Relaxed structures: ZrS2

Sheets with different numbers of (0001) layers were taken from layered ZrS2, stacked as in the bulk. Each sheet stands free in vacuum, and its atoms and in-plane lattice relaxed.

ZrS2 (R-3m), relaxed in HSE06+D3 (VASP):
{"group": "R-3m", "cell": {"a": 3.662, "c": 36.403}, "sites": [["S", "6c", 0, 0, 0.2114], ["S", "6c", 0, 0, 0.3764], ["Zr", "6c", 0, 0, 0.0825]]}

ZrS2 (R-3m), relaxed in optB86b-vdW (VASP):
{"group": "R-3m", "cell": {"a": 3.655, "c": 35.352}, "sites": [["S", "6c", 0, 0, 0.2098], ["S", "6c", 0, 0, 0.3743], ["Zr", "6c", 0, 0, 0.0823]]}

ZrS2 (R-3m), relaxed in LDA (CP2K):
{"group": "R-3m", "cell": {"a": 3.591, "c": 34.289}, "sites": [["S", "6c", 0, 0, 0.209], ["S", "6c", 0, 0, 0.3732], ["Zr", "6c", 0, 0, 0.0821]]}

A sheet of ZrS2 (R-3m), 1 layer, relaxed in HSE06+D3 (VASP):
3
Lattice="3.6664 0 0 -1.8332 3.1752 0 0 0 15.9144" pbc="T T F"
S 0 2.117 6.519
Zr 0 0 7.957
S 1.833 1.058 9.396

A sheet of ZrS2 (R-3m), 1 layer, relaxed in rVV10 (our DFT code):
3
Lattice="3.7066 0 0 -1.8533 3.21 0 0 0 15.9144" pbc="T T F"
S 0 2.14 6.501
Zr 0 0 7.957
S 1.853 1.07 9.414

A sheet of ZrS2 (R-3m), 1 layer, relaxed in r2SCAN+D3(BJ) (our DFT code):
3
Lattice="3.6792 0 0 -1.8396 3.1863 0 0 0 15.9144" pbc="T T F"
S 0 2.124 6.518
Zr 0 0 7.957
S 1.84 1.062 9.397

A sheet of ZrS2 (R-3m), 2 layers, relaxed in HSE06+D3 (VASP):
6
Lattice="3.6641 0 0 -1.832 3.1732 0 0 0 21.8686" pbc="T T F"
S 0 2.115 6.433
Zr 0 0 7.872
S 1.832 1.058 9.308
S 0 0 12.561
Zr 1.832 1.058 13.997
S 0 2.115 15.435

A sheet of ZrS2 (R-3m), 2 layers, relaxed in rVV10 (our DFT code):
6
Lattice="3.7068 0 0 -1.8534 3.2102 0 0 0 21.8686" pbc="T T F"
S 0 2.14 6.491
Zr 0 0 7.947
S 1.853 1.07 9.403
S 0 0 12.465
Zr 1.853 1.07 13.922
S 0 2.14 15.378

A sheet of ZrS2 (R-3m), 2 layers, relaxed in r2SCAN+D3(BJ) (our DFT code):
6
Lattice="3.6776 0 0 -1.8388 3.1849 0 0 0 21.8686" pbc="T T F"
S 0 2.123 6.5
Zr 0 0 7.94
S 1.839 1.062 9.378
S 0 0 12.491
Zr 1.839 1.062 13.929
S 0 2.123 15.368

A sheet of ZrS2 (R-3m), 2 layers, relaxed in LDA (CP2K):
6
Lattice="3.5962 0 0 -1.7981 3.1144 0 0 0 21.8686" pbc="T T F"
S 0 2.076 6.594
Zr 0 0 8.036
S 1.798 1.038 9.479
S 0 0 12.389
Zr 1.798 1.038 13.833
S 0 2.076 15.274

A sheet of ZrS2 (R-3m), 3 layers, relaxed in HSE06+D3 (VASP):
9
Lattice="3.6636 0 0 -1.8318 3.1727 0 0 0 27.6961" pbc="T T F"
S 0 2.115 6.298
Zr 0 0 7.737
S 1.832 1.058 9.174
S 0 0 12.475
Zr 1.832 1.058 13.912
S 0 2.115 15.348
S 0 0 18.522
Zr 1.832 1.058 19.959
S 0 2.115 21.398

A sheet of ZrS2 (R-3m), 3 layers, relaxed in rVV10 (our DFT code):
9
Lattice="3.7054 0 0 -1.8527 3.2089 0 0 0 27.6961" pbc="T T F"
S 0 2.139 6.488
Zr 0 0 7.945
S 1.853 1.07 9.402
S 0 0 12.455
Zr 1.853 1.07 13.912
S 0 2.139 15.37
S 0 0 18.292
Zr 1.853 1.07 19.751
S 0 2.139 21.208

A sheet of ZrS2 (R-3m), 3 layers, relaxed in r2SCAN+D3(BJ) (our DFT code):
9
Lattice="3.6754 0 0 -1.8377 3.183 0 0 0 27.6961" pbc="T T F"
S 0 2.122 6.491
Zr 0 0 7.932
S 1.838 1.061 9.371
S 0 0 12.474
Zr 1.838 1.061 13.912
S 0 2.122 15.351
S 0 0 18.324
Zr 1.838 1.061 19.764
S 0 2.122 21.204

A sheet of ZrS2 (R-3m), 3 layers, relaxed in LDA (CP2K):
9
Lattice="3.593 0 0 -1.7965 3.1116 0 0 0 27.6961" pbc="T T F"
S 0 2.074 6.683
Zr 0 0 8.126
S 1.796 1.037 9.571
S 0 0 12.479
Zr 1.796 1.037 13.924
S 0 2.074 15.371
S 0 0 18.11
Zr 1.796 1.037 19.558
S 0 2.074 21.001

A sheet of ZrS2 (R-3m), 5 layers, relaxed in HSE06+D3 (VASP):
15
Lattice="3.663 0 0 -1.8315 3.1723 0 0 0 39.4778" pbc="T T F"
S 0 2.115 6.091
Zr 0 0 7.53
S 1.832 1.057 8.968
S 0 0 12.269
Zr 1.832 1.057 13.706
S 0 2.115 15.143
S 0 0 18.302
Zr 1.832 1.057 19.739
S 0 2.115 21.176
S 1.832 1.057 24.461
Zr 0 2.115 25.897
S 0 0 27.334
S 1.832 1.057 30.511
Zr 0 2.115 31.948
S 0 0 33.388

A sheet of ZrS2 (R-3m), 5 layers, relaxed in rVV10 (our DFT code):
15
Lattice="3.7055 0 0 -1.8527 3.209 0 0 0 39.4778" pbc="T T F"
S 0 2.139 6.487
Zr 0 0 7.944
S 1.853 1.07 9.401
S 0 0 12.453
Zr 1.853 1.07 13.91
S 0 2.139 15.367
S 0 0 18.282
Zr 1.853 1.07 19.74
S 0 2.139 21.196
S 1.853 1.07 24.239
Zr 0 2.139 25.695
S 0 0 27.153
S 1.853 1.07 30.075
Zr 0 2.139 31.534
S 0 0 32.99

A sheet of ZrS2 (R-3m), 5 layers, relaxed in r2SCAN+D3(BJ) (our DFT code):
15
Lattice="3.675 0 0 -1.8375 3.1826 0 0 0 39.4778" pbc="T T F"
S 0 2.122 6.49
Zr 0 0 7.931
S 1.837 1.061 9.37
S 0 0 12.468
Zr 1.837 1.061 13.906
S 0 2.122 15.345
S 0 0 18.302
Zr 1.837 1.061 19.741
S 0 2.122 21.178
S 1.837 1.061 24.26
Zr 0 2.122 25.698
S 0 0 27.137
S 1.837 1.061 30.106
Zr 0 2.122 31.546
S 0 0 32.986

A sheet of ZrS2 (R-3m), 5 layers, relaxed in optB86b-vdW (VASP):
15
Lattice="3.6543 0 0 -1.8271 3.1647 0 0 0 39.4778" pbc="T T F"
S 0 2.11 6.455
Zr 0 0 7.914
S 1.827 1.055 9.373
S 0 0 12.442
Zr 1.827 1.055 13.902
S 0 2.11 15.362
S 0 0 18.274
Zr 1.827 1.055 19.734
S 0 2.11 21.194
S 1.827 1.055 24.257
Zr 0 2.11 25.716
S 0 0 27.177
S 1.827 1.055 30.094
Zr 0 2.11 31.555
S 0 0 33.014
